Crystal record: Pt3NiCu4 (Immm)

The starting structure is a calculated one from the Alexandria database (agm006062813).

The geometry is from PBEsol (VASP, 500 eV cutoff) under symmetry constraints. Single-point runs followed with r2SCAN (VASP) and TASK (VASP). Values from the machine-learned potential MACE-MPA-0 follow a separate relaxation.

Computing times, on virtual CPUs of a shared Intel Xeon server
Method | k-points | One run
PBEsol (VASP) | 11×11×11 | 5.4 min on 16 CPUs
r2SCAN (VASP) | 11×11×11 | 7.1 min on 16 CPUs
TASK (VASP) | 11×11×11 | 35 min on 16 CPUs
MACE-MPA-0 | n/a | under 1 s on 1 CPU
One run is the wall time to compute the 8-atom cell from scratch, at fixed geometry with those k-points, plus any analysis of its bands, orbitals and charges, which differs between methods.

TASK is a meta-GGA for band gaps, whose exchange depends strongly on the kinetic energy density, with LDA correlation. The density of states is a broadened average over interpolated bands, and can be 20% or more from the value at the Fermi level itself. The spins were started parallel, and another order may lie lower. The k-mesh alone can make changes of about 3% in the density of states, so its trend here is hardly resolved.

data_Pt3NiCu4
_symmetry_space_group_name_H-M 'Immm'
_symmetry_Int_Tables_number 71
_cell_length_a 3.621
_cell_length_b 3.761
_cell_length_c 14.915
_cell_angle_alpha 90
_cell_angle_beta 90
_cell_angle_gamma 90
loop_
_atom_site_label
_atom_site_fract_x
_atom_site_fract_y
_atom_site_fract_z
Ni1 0 0 0
Cu1 0 0 0.2507
Cu2 0 0.5 0.1292
Pt1 0 0 0.5
Pt2 0.5 0 0.1283

At 0 K, MACE-MPA-0 finds no imaginary vibration in a supercell of 32 atoms.

Property | Method and value
Formation energy (eV/atom) | PBEsol gives −0.098, MACE-MPA-0 gives −0.109
Spin moment per atom (μB) | PBEsol gives 0.02, r2SCAN gives 0.16, TASK gives 0.15
Volume per atom (Å³) | PBEsol gives 12.69, MACE-MPA-0 gives 13.29
Bulk modulus (GPa) | MACE-MPA-0 gives 178
Density of states at E_F (states/eV per atom) | PBEsol gives 0.85, r2SCAN gives 0.61, TASK gives 0.62

It has no band gap in PBEsol, and the states at the Fermi level are mainly Pt d and Ni d.